Computed properties of InBi3SSeTe4 (Cm)

InBi3SSeTe4 was derived from Sb4SSeTe4 (Cm; itself made from Sb2SeTe2 by substitution) by replacing Sb by Bi, then replacing Bi by In, then replacing 75% of the In by Bi in an ordered pattern.

We optimised the atoms and lattice with plane-wave r2SCAN+D3(BJ) in our DFT code, keeping the symmetry. We then ran the hybrid HSE06+D3(BJ) (VASP) and OFR2 (VASP) on the result. For comparison we relaxed it with rVV10 (our DFT code).

Computing times, on virtual CPUs of a shared AMD EPYC server
Method | k-points | One run
r2SCAN+D3(BJ) (our DFT code) | 7×4×7 | 4.1 min on 2 CPUs
r2SCAN+D3(BJ) (VASP) | 7×4×7 | not given
rVV10 (our DFT code) | 7×4×7 | 3.4 min on 1 CPU
r2SCAN (VASP) | 7×4×7 | not given
OFR2 (VASP) | 7×4×7 | not given
HSE06+D3(BJ) (VASP) | 4×2×4 | not given
One run is the wall time to compute the 10-atom cell from scratch, at fixed geometry with those k-points, plus any analysis of its bands, orbitals and charges, which differs between methods.

Spin-orbit coupling is left out of the properties listed below, though the crystal holds Bi and Te. The formation energy's elemental references include the S8 molecule. OFR2 is an orbital-free form of r2SCAN, made for metals, which takes the density's Laplacian in place of the kinetic energy density. OFR2 typically makes a semiconductor's gap 1.0 eV too narrow.

The crystal is monoclinic (Cm). Its primitive cell in POSCAR format:
InBi3SSeTe4
1.0
0 4.2602 0
-0.9049 0 7.3368
10.1031 -2.1301 -0.0644
S Se Bi In Te
1 1 3 1 4
Direct
0.8292 0.601 0.6584
0.3208 0.1117 0.6415
0.6031 0.2011 0.2062
0.8934 0.3008 0.7868
0.3953 0.7915 0.7907
0.0976 0.7006 0.1951
0.1845 0.4091 0.369
0.501 0.5121 0.0021
0.6786 0.8823 0.3571
0.9965 0.9898 0.993

In has 6 Te at 2.91 to 3.14 Å.

Method | Band gap (eV) | Formation energy (eV/atom) | Volume per atom (Å³) | Harmonic-mean electron mass (m_e)
r2SCAN+D3(BJ) | 0.74 | −0.333 | 31.55 | 0.279
HSE06+D3(BJ) | 0.97 | n/a | n/a | n/a
rVV10 | 0.33 | −0.270 | 32.61 | 0.227
OFR2 | 0.62 | n/a | n/a | 0.270

In r2SCAN+D3(BJ) the gap is indirect; the valence edge is mainly Te p.

Its r2SCAN+D3(BJ) energy of mixing from In4SSeTe4 and Bi4SSeTe4 in the Cm structure is +14 meV/atom.